In5GaAl2N4P4 (Pm)

This crystal was modelled from Ga3AlN2P2 (R3m; itself made from GaP by substitution) by replacing 83.3% of the Ga by In in an ordered pattern.

The geometry is from r2SCAN (VASP, 520 eV cutoff) under symmetry constraints. Values from PBEsol (VASP) and the machine-learned potential PET-OMAD-S follow a separate relaxation.

Computing times, on virtual CPUs of a shared Intel Xeon server
Method | k-points | One run
r2SCAN (VASP) | 10×6×3 | 5.1 min on 16 CPUs
PBEsol (VASP) | 10×6×3 | 4.1 min on 8 CPUs
HSE06 (VASP) | 5×3×2 | 31 min on 16 CPUs
PET-OMAD-S | n/a | under 1 s on 1 CPU
One run is the wall time to compute the 16-atom cell from scratch, at fixed geometry with those k-points, plus any analysis of its bands, orbitals and charges, which differs between methods.

The formation energy's elemental references include orthorhombic P.

Property | Method and value
Formation energy (eV/atom) | r2SCAN gives −0.340, PBEsol gives −0.217, PET-OMAD-S gives −0.215
Volume per atom (Å³) | r2SCAN gives 18.39, PBEsol gives 18.25, PET-OMAD-S gives 18.26
Bulk modulus (GPa) | PET-OMAD-S gives 95

It has no band gap in r2SCAN.

At 0 K, PET-OMAD-S finds no imaginary vibration in a supercell of 64 atoms. Its r2SCAN energy of mixing from Ga3AlN2P2 and In3AlN2P2 in the R3m structure is −41 meV/atom.

The crystal is monoclinic (Pm). Its primitive cell in fractional coordinates:
a, b, c = 3.728, 6.484, 12.363 Å; α, β, γ = 99.96°, 90°, 90°
N 0 0.0641 0.1923
N 0.5 0.5596 0.1795
N 0.5 0.0585 0.6749
N 0 0.5575 0.673
Al 0.5 0.0068 0.5204
Al 0 0.5068 0.5198
P 0 0.8152 0.4478
P 0.5 0.3168 0.4494
P 0 0.3303 0.9394
P 0.5 0.7925 0.9332
In 0 0.0073 0.0158
In 0 0.7449 0.2381
In 0.5 0.2483 0.2413
In 0 0.2453 0.7297
In 0.5 0.7405 0.7263
Ga 0.5 0.5055 0.0191